Relaxed structures: RbKZnO2

In RbKZnO2, every K atom was replaced by Na, Ag or Cs. Each began in the structure of RbKZnO2, and the atoms and the lattice relaxed within its symmetry.

RbKZnO2 (I4mm), relaxed in HSE06 (our DFT code):
{"group": "I4mm", "cell": {"a": 4.059, "c": 13.446}, "sites": [["K", "2a", 0, 0, 0.6633], ["O", "2a", 0, 0, 0.2002], ["O", "2a", 0, 0, 0.4598], ["Rb", "2a", 0, 0, 0.9956], ["Zn", "2a", 0, 0, 0.33]]}

RbKZnO2 (I4mm), relaxed in BLYP (VASP):
{"group": "I4mm", "cell": {"a": 4.183, "c": 13.613}, "sites": [["K", "2a", 0, 0, 0.6646], ["O", "2a", 0, 0, 0.1992], ["O", "2a", 0, 0, 0.4612], ["Rb", "2a", 0, 0, 0.9939], ["Zn", "2a", 0, 0, 0.3302]]}

RbKZnO2 (I4mm), relaxed in N12 (VASP):
{"group": "I4mm", "cell": {"a": 4.043, "c": 13.333}, "sites": [["K", "2a", 0, 0, 0.6626], ["O", "2a", 0, 0, 0.1995], ["O", "2a", 0, 0, 0.462], ["Rb", "2a", 0, 0, 0.994], ["Zn", "2a", 0, 0, 0.3309]]}

RbKZnO2 (I4mm), relaxed in r2SCAN+D3(BJ) (our DFT code):
{"group": "I4mm", "cell": {"a": 3.979, "c": 13.348}, "sites": [["K", "2a", 0, 0, 0.6644], ["O", "2a", 0, 0, 0.1995], ["O", "2a", 0, 0, 0.46], ["Rb", "2a", 0, 0, 0.9952], ["Zn", "2a", 0, 0, 0.3298]]}

RbKZnO2 (I4mm), relaxed in LDA (CP2K):
{"group": "I4mm", "cell": {"a": 3.916, "c": 13.148}, "sites": [["K", "2a", 0, 0, 0.664], ["O", "2a", 0, 0, 0.1978], ["O", "2a", 0, 0, 0.4621], ["Rb", "2a", 0, 0, 0.9953], ["Zn", "2a", 0, 0, 0.3299]]}

RbNaZnO2 (I4mm), unstable to distortion according to a learned potential, relaxed in PBEsol (our DFT code):
{"group": "I4mm", "cell": {"a": 3.887, "c": 12.88}, "sites": [["Na", "2a", 0, 0, 0.6577], ["O", "2a", 0, 0, 0.197], ["O", "2a", 0, 0, 0.4674], ["Rb", "2a", 0, 0, 0.9947], ["Zn", "2a", 0, 0, 0.3321]]}

RbNaZnO2 (I4mm), unstable to distortion according to a learned potential, relaxed in r2SCAN (our DFT code):
{"group": "I4mm", "cell": {"a": 3.912, "c": 12.901}, "sites": [["Na", "2a", 0, 0, 0.6561], ["O", "2a", 0, 0, 0.1979], ["O", "2a", 0, 0, 0.4679], ["Rb", "2a", 0, 0, 0.9944], ["Zn", "2a", 0, 0, 0.3327]]}

RbNaZnO2 (I4mm), unstable to distortion according to a learned potential, relaxed in BLYP (VASP):
{"group": "I4mm", "cell": {"a": 4.068, "c": 13.099}, "sites": [["Na", "2a", 0, 0, 0.6536], ["O", "2a", 0, 0, 0.1977], ["O", "2a", 0, 0, 0.47], ["Rb", "2a", 0, 0, 0.9941], ["Zn", "2a", 0, 0, 0.3336]]}

RbNaZnO2 (I4mm), unstable to distortion according to a learned potential, relaxed in N12 (VASP):
{"group": "I4mm", "cell": {"a": 3.914, "c": 12.916}, "sites": [["Na", "2a", 0, 0, 0.6547], ["O", "2a", 0, 0, 0.1975], ["O", "2a", 0, 0, 0.4685], ["Rb", "2a", 0, 0, 0.9954], ["Zn", "2a", 0, 0, 0.3329]]}

RbNaZnO2 (I4mm), unstable to distortion according to a learned potential, relaxed in r2SCAN+D3(BJ) (our DFT code):
{"group": "I4mm", "cell": {"a": 3.862, "c": 12.926}, "sites": [["Na", "2a", 0, 0, 0.6574], ["O", "2a", 0, 0, 0.1975], ["O", "2a", 0, 0, 0.4667], ["Rb", "2a", 0, 0, 0.9954], ["Zn", "2a", 0, 0, 0.332]]}

RbNaZnO2 (I4mm), unstable to distortion according to a learned potential, relaxed in LDA (CP2K):
{"group": "I4mm", "cell": {"a": 3.802, "c": 12.801}, "sites": [["Na", "2a", 0, 0, 0.658], ["O", "2a", 0, 0, 0.196], ["O", "2a", 0, 0, 0.4675], ["Rb", "2a", 0, 0, 0.9958], ["Zn", "2a", 0, 0, 0.3317]]}

RbAgZnO2 (I4mm), unstable to distortion according to a learned potential, relaxed in PBEsol (our DFT code):
{"group": "I4mm", "cell": {"a": 3.469, "c": 15.114}, "sites": [["Ag", "2a", 0, 0, 0.7076], ["O", "2a", 0, 0, 0.1948], ["O", "2a", 0, 0, 0.4281], ["Rb", "2a", 0, 0, 0.004], ["Zn", "2a", 0, 0, 0.3145]]}

RbAgZnO2 (I4mm), unstable to distortion according to a learned potential, relaxed in r2SCAN (our DFT code):
{"group": "I4mm", "cell": {"a": 3.511, "c": 15.134}, "sites": [["Ag", "2a", 0, 0, 0.7036], ["O", "2a", 0, 0, 0.1965], ["O", "2a", 0, 0, 0.4287], ["Rb", "2a", 0, 0, 0.0049], ["Zn", "2a", 0, 0, 0.3154]]}

RbAgZnO2 (I4mm), unstable to distortion according to a learned potential, relaxed in BLYP (VASP):
{"group": "I4mm", "cell": {"a": 3.666, "c": 15.562}, "sites": [["Ag", "2a", 0, 0, 0.7017], ["O", "2a", 0, 0, 0.1987], ["O", "2a", 0, 0, 0.43], ["Rb", "2a", 0, 0, 0.0015], ["Zn", "2a", 0, 0, 0.3171]]}

RbAgZnO2 (I4mm), unstable to distortion according to a learned potential, relaxed in N12 (VASP):
{"group": "I4mm", "cell": {"a": 3.512, "c": 15.245}, "sites": [["Ag", "2a", 0, 0, 0.7054], ["O", "2a", 0, 0, 0.1967], ["O", "2a", 0, 0, 0.4288], ["Rb", "2a", 0, 0, 0.0024], ["Zn", "2a", 0, 0, 0.3157]]}

RbAgZnO2 (I4mm), unstable to distortion according to a learned potential, relaxed in r2SCAN+D3(BJ) (our DFT code):
{"group": "I4mm", "cell": {"a": 3.483, "c": 15.036}, "sites": [["Ag", "2a", 0, 0, 0.7028], ["O", "2a", 0, 0, 0.1957], ["O", "2a", 0, 0, 0.4292], ["Rb", "2a", 0, 0, 0.006], ["Zn", "2a", 0, 0, 0.3153]]}

RbAgZnO2 (I4mm), unstable to distortion according to a learned potential, relaxed in LDA (CP2K):
{"group": "I4mm", "cell": {"a": 3.405, "c": 14.991}, "sites": [["Ag", "2a", 0, 0, 0.7045], ["O", "2a", 0, 0, 0.1941], ["O", "2a", 0, 0, 0.4291], ["Rb", "2a", 0, 0, 0.0064], ["Zn", "2a", 0, 0, 0.3148]]}

RbCsZnO2 (I4mm), relaxed in PBEsol (our DFT code):
{"group": "I4mm", "cell": {"a": 4.24, "c": 13.574}, "sites": [["Cs", "2a", 0, 0, 0.6671], ["O", "2a", 0, 0, 0.2018], ["O", "2a", 0, 0, 0.4583], ["Rb", "2a", 0, 0, 0.9918], ["Zn", "2a", 0, 0, 0.33]]}

RbCsZnO2 (I4mm), relaxed in r2SCAN (our DFT code):
{"group": "I4mm", "cell": {"a": 4.275, "c": 13.7}, "sites": [["Cs", "2a", 0, 0, 0.6671], ["O", "2a", 0, 0, 0.203], ["O", "2a", 0, 0, 0.457], ["Rb", "2a", 0, 0, 0.9919], ["Zn", "2a", 0, 0, 0.33]]}

RbCsZnO2 (I4mm), relaxed in BLYP (VASP):
{"group": "I4mm", "cell": {"a": 4.481, "c": 13.908}, "sites": [["Cs", "2a", 0, 0, 0.6686], ["O", "2a", 0, 0, 0.2012], ["O", "2a", 0, 0, 0.4578], ["Rb", "2a", 0, 0, 0.992], ["Zn", "2a", 0, 0, 0.3295]]}

RbCsZnO2 (I4mm), relaxed in N12 (VASP):
{"group": "I4mm", "cell": {"a": 4.312, "c": 13.584}, "sites": [["Cs", "2a", 0, 0, 0.6676], ["O", "2a", 0, 0, 0.2007], ["O", "2a", 0, 0, 0.4582], ["Rb", "2a", 0, 0, 0.9931], ["Zn", "2a", 0, 0, 0.3294]]}

RbCsZnO2 (I4mm), relaxed in r2SCAN+D3(BJ) (our DFT code):
{"group": "I4mm", "cell": {"a": 4.233, "c": 13.689}, "sites": [["Cs", "2a", 0, 0, 0.6666], ["O", "2a", 0, 0, 0.2032], ["O", "2a", 0, 0, 0.4572], ["Rb", "2a", 0, 0, 0.9918], ["Zn", "2a", 0, 0, 0.3301]]}

RbCsZnO2 (I4mm), relaxed in LDA (CP2K):
{"group": "I4mm", "cell": {"a": 4.17, "c": 13.453}, "sites": [["Cs", "2a", 0, 0, 0.6671], ["O", "2a", 0, 0, 0.201], ["O", "2a", 0, 0, 0.459], ["Rb", "2a", 0, 0, 0.9921], ["Zn", "2a", 0, 0, 0.3299]]}

RbAgZnO2 (I4mm), held on the lattice of RbKZnO2, relaxed in HSE06 (our DFT code):
{"group": "I4mm", "cell": {"a": 4.06, "c": 13.444}, "sites": [["Ag", "2a", 0, 0, 0.6511], ["O", "2a", 0, 0, 0.2013], ["O", "2a", 0, 0, 0.4643], ["Rb", "2a", 0, 0, 0.9995], ["Zn", "2a", 0, 0, 0.3328]]}

RbAgZnO2 (I4mm), held on the lattice of RbKZnO2, relaxed in PBEsol (our DFT code):
{"group": "I4mm", "cell": {"a": 4.003, "c": 13.273}, "sites": [["Ag", "2a", 0, 0, 0.6521], ["O", "2a", 0, 0, 0.1996], ["O", "2a", 0, 0, 0.4658], ["Rb", "2a", 0, 0, 0.9987], ["Zn", "2a", 0, 0, 0.3328]]}

RbAgZnO2 (I4mm), held on the lattice of RbKZnO2, relaxed in r2SCAN (our DFT code):
{"group": "I4mm", "cell": {"a": 4.019, "c": 13.372}, "sites": [["Ag", "2a", 0, 0, 0.6567], ["O", "2a", 0, 0, 0.1995], ["O", "2a", 0, 0, 0.4631], ["Rb", "2a", 0, 0, 0.9981], ["Zn", "2a", 0, 0, 0.3316]]}

RbAgZnO2 (I4mm), held on the lattice of RbKZnO2, relaxed in BLYP (VASP):
{"group": "I4mm", "cell": {"a": 4.182, "c": 13.613}, "sites": [["Ag", "2a", 0, 0, 0.6511], ["O", "2a", 0, 0, 0.2007], ["O", "2a", 0, 0, 0.4658], ["Rb", "2a", 0, 0, 0.998], ["Zn", "2a", 0, 0, 0.3334]]}

RbAgZnO2 (I4mm), held on the lattice of RbKZnO2, relaxed in N12 (VASP):
{"group": "I4mm", "cell": {"a": 4.043, "c": 13.331}, "sites": [["Ag", "2a", 0, 0, 0.6528], ["O", "2a", 0, 0, 0.1992], ["O", "2a", 0, 0, 0.4648], ["Rb", "2a", 0, 0, 0.0002], ["Zn", "2a", 0, 0, 0.3319]]}

RbAgZnO2 (I4mm), held on the lattice of RbKZnO2, relaxed in r2SCAN+D3(BJ) (our DFT code):
{"group": "I4mm", "cell": {"a": 3.979, "c": 13.347}, "sites": [["Ag", "2a", 0, 0, 0.6626], ["O", "2a", 0, 0, 0.1978], ["O", "2a", 0, 0, 0.4612], ["Rb", "2a", 0, 0, 0.9973], ["Zn", "2a", 0, 0, 0.3301]]}

RbAgZnO2 (I4mm), held on the lattice of RbKZnO2, relaxed in LDA (CP2K):
{"group": "I4mm", "cell": {"a": 3.916, "c": 13.15}, "sites": [["Ag", "2a", 0, 0, 0.6531], ["O", "2a", 0, 0, 0.1982], ["O", "2a", 0, 0, 0.4664], ["Rb", "2a", 0, 0, 0.9988], ["Zn", "2a", 0, 0, 0.3326]]}
